NiPtAgAl (P4mm)

NiPtAgAl was modelled from CoPtAgAl (P4mm; itself made from NiAl by substitution) by replacing Co by Ni.

Method
The geometry is from PBE (VASP, 450 eV cutoff) under symmetry constraints. Values from the machine-learned potential SevenNet-l3i5 follow a separate relaxation.

Computing times, on virtual CPUs of a shared server
Method | k-points | One run
PBE (VASP) | 12×12×5 | 30 s on 1 CPU
SCAN (VASP) | 12×12×5 | 3.6 min on 1 CPU
SevenNet-l3i5 | n/a | under 1 s on 1 CPU
One run is the wall time to compute the 4-atom cell from scratch, at fixed geometry with those k-points, plus any analysis of its bands, orbitals and charges, which differs between methods.

The properties listed below are for a state with no moment on Ni. The plasma energy is the unscreened one, from the bands' slopes on the Fermi surface, which was sampled on a fine grid of its own, and not on the k-mesh. It is not the plasmon's energy, which is shifted by transitions between bands. Among metals that have been measured, Drude fits to optical data mostly come within 10% of such values for simple and noble metals. They are up to about 40% lower for transition metals and their compounds, and lower still for strongly correlated ones. The mean over directions is a root mean square. Spin-orbit coupling can matter with Pt: in tests on metals with 5d elements, it lowered the plasma energy by 5% typically and 17% at most. The product ρλ of resistivity and mean free path follows from the Fermi surface alone, which was sampled on a fine grid of its own, and not on the k-mesh. It assumes one mean free path λ for all electrons, and gives neither ρ nor λ by itself. The smaller it is, the less resistivity a thin film's or wire's surfaces add. As a guide to real films it is rough: among metals that have been measured, fits to resistivity against thickness match it for some, and are larger for most, at times tenfold. The mean over directions is a harmonic one. Spin-orbit coupling can matter with Pt: in tests on W and Pt, it raised ρλ by 10 to 25%.

Structure
{"space_group": "P4mm (No. 99)", "abc_angstrom": [2.971, 2.971, 6.552], "angles": [90, 90, 90], "sites": [["Al", "1b", 0.5, 0.5, 0.2074], ["Ni", "1a", 0, 0, 0.0265], ["Ag", "1a", 0, 0, 0.4838], ["Pt", "1b", 0.5, 0.5, 0.7823]]}

Properties
Method | Formation energy (eV/atom) | Volume per atom (Å³) | Drude plasma energy (mean over directions), in eV | Resistivity times mean free path, ρλ (mean over directions), in 10⁻¹⁶ Ω m²
PBE | −0.249 | 14.45 | 5.19 | 11.3
SevenNet-l3i5 | −0.179 | 14.66 | n/a | n/a

It has no band gap in PBE, and the states at the Fermi level are mainly Ni d and Pt d. The force field EAM has no result, as it relaxes the crystal to another structure.

Stability
At 0 K, PBE finds no imaginary vibration at the zone centre, though SevenNet-l3i5 finds almost no stiffness against one strain.